Relaxed structures: TiCo2Sn

In TiCo2Sn, every Sn atom was replaced by Mn or Hg. Each began in the structure of TiCo2Sn, and the atoms and the lattice relaxed within its symmetry.

TiCo2Hg (Fm-3m), relaxed in PBEsol (GPAW):
{"group": "Fm-3m", "cell": {"a": 5.983}, "sites": [["Co", "8c", 0.25, 0.25, 0.25], ["Hg", "4a", 0, 0, 0], ["Ti", "4b", 0, 0, 0.5]]}
